Relaxed structures: In2GaAlN4

The Al and In atoms of In2GaAlN4 were arranged in different patterns on the sites that they share. All patterns used one cell of 16 atoms with 6 of these sites, and the atoms and the lattice relaxed.

In2GaAlN4 (P3m1), P3m1 order with 20% unlike pairs, relaxed in PBEsol (VASP):
{"group": "P3m1", "cell": {"a": 3.334, "c": 10.929}, "sites": [["Al", "1c", "2/3", "1/3", 0.9917], ["Ga", "1a", 0, 0, 0.765], ["In", "1a", 0, 0, 0.239], ["In", "1c", "2/3", "1/3", 0.5118], ["N", "1a", 0, 0, 0.435], ["N", "1a", 0, 0, 0.9431], ["N", "1c", "2/3", "1/3", 0.1627], ["N", "1c", "2/3", "1/3", 0.7108]]}
